Relaxed structures: MoTe2

In MoTe2, every Mo atom was replaced by V or Re. Each began in the structure of MoTe2, and the atoms and the lattice relaxed within its symmetry.

ReTe2 (P63/mmc), unstable to distortion according to a learned potential, relaxed in r2SCAN+rVV10 (our DFT code):
{"group": "P6_3/mmc", "cell": {"a": 3.683, "c": 13.439}, "sites": [["Re", "2c", "1/3", "2/3", 0.25], ["Te", "4f", "1/3", "2/3", 0.6278]]}

ReTe2 (P63/mmc), unstable to distortion according to a learned potential, relaxed in LDA (VASP):
{"group": "P6_3/mmc", "cell": {"a": 3.625, "c": 13.037}, "sites": [["Re", "2c", "1/3", "2/3", 0.25], ["Te", "4f", "1/3", "2/3", 0.6228]]}

ReTe2 (P63/mmc), unstable to distortion according to a learned potential, relaxed in optB88-vdW (CP2K):
{"group": "P6_3/mmc", "cell": {"a": 3.749, "c": 13.708}, "sites": [["Re", "2c", "1/3", "2/3", 0.25], ["Te", "4f", "1/3", "2/3", 0.6274]]}

VTe2 (P63/mmc), held on the lattice of MoTe2, spin-polarized, relaxed in r2SCAN+rVV10 (our DFT code):
{"group": "P6_3/mmc", "cell": {"a": 3.542, "c": 14.173}, "sites": [["Te", "4f", "1/3", "2/3", 0.6264], ["V", "2c", "1/3", "2/3", 0.25]]}

VTe2 (P63/mmc), held on the lattice of MoTe2, spin-polarized, relaxed in rVV10 (our DFT code):
{"group": "P6_3/mmc", "cell": {"a": 3.598, "c": 14.222}, "sites": [["Te", "4f", "1/3", "2/3", 0.6252], ["V", "2c", "1/3", "2/3", 0.25]]}
